Relaxed structures: ZnTe

In ZnTe, every Zn atom was replaced by Be, Mg or Cd. Each began in the structure of ZnTe, and the atoms and the lattice relaxed within its symmetry.

BeTe (F-43m), relaxed in PBE+D3(BJ) (VASP):
{"group": "F-43m", "cell": {"a": 5.586}, "sites": [["Be", "4b", 0, 0, 0.5], ["Te", "4c", 0.25, 0.25, 0.25]]}
